Relaxed structures: RuCoSnAl

Biaxial strain was applied to RuCoSnAl in the (001) plane. Positive strain is tensile. The atoms and the rest of the lattice relaxed, so that the only stress is the imposed one.

RuCoSnAl (P4mm), -2% biaxial strain in the (001) plane, spin-polarized, relaxed in PBE (GPAW):
{"group": "P4mm", "cell": {"a": 3.038, "c": 6.117}, "sites": [["Al", "1a", 0, 0, 0.504], ["Co", "1b", 0.5, 0.5, 0.7387], ["Ru", "1b", 0.5, 0.5, 0.2663], ["Sn", "1a", 0, 0, 0.9911]]}

RuCoSnAl (P4mm), -1% biaxial strain in the (001) plane, spin-polarized, relaxed in PBE (GPAW):
{"group": "P4mm", "cell": {"a": 3.069, "c": 6.051}, "sites": [["Al", "1a", 0, 0, 0.5035], ["Co", "1b", 0.5, 0.5, 0.7399], ["Ru", "1b", 0.5, 0.5, 0.2655], ["Sn", "1a", 0, 0, 0.9912]]}

RuCoSnAl (P4mm), +1% biaxial strain in the (001) plane, spin-polarized, relaxed in PBE (GPAW):
{"group": "P4mm", "cell": {"a": 3.131, "c": 5.96}, "sites": [["Al", "1a", 0, 0, 0.5025], ["Co", "1b", 0.5, 0.5, 0.7411], ["Ru", "1b", 0.5, 0.5, 0.2648], ["Sn", "1a", 0, 0, 0.9916]]}

RuCoSnAl (P4mm), +2% biaxial strain in the (001) plane, spin-polarized, relaxed in PBE (GPAW):
{"group": "P4mm", "cell": {"a": 3.162, "c": 5.92}, "sites": [["Al", "1a", 0, 0, 0.502], ["Co", "1b", 0.5, 0.5, 0.7416], ["Ru", "1b", 0.5, 0.5, 0.2645], ["Sn", "1a", 0, 0, 0.9918]]}

RuCoSnAl (P4mm), +2% biaxial strain in the (001) plane, other dimensions held, spin-polarized, relaxed in PBE (GPAW):
{"group": "P4mm", "cell": {"a": 3.162, "c": 6.003}, "sites": [["Al", "1a", 0, 0, 0.5017], ["Co", "1b", 0.5, 0.5, 0.7412], ["Ru", "1b", 0.5, 0.5, 0.2649], ["Sn", "1a", 0, 0, 0.9922]]}
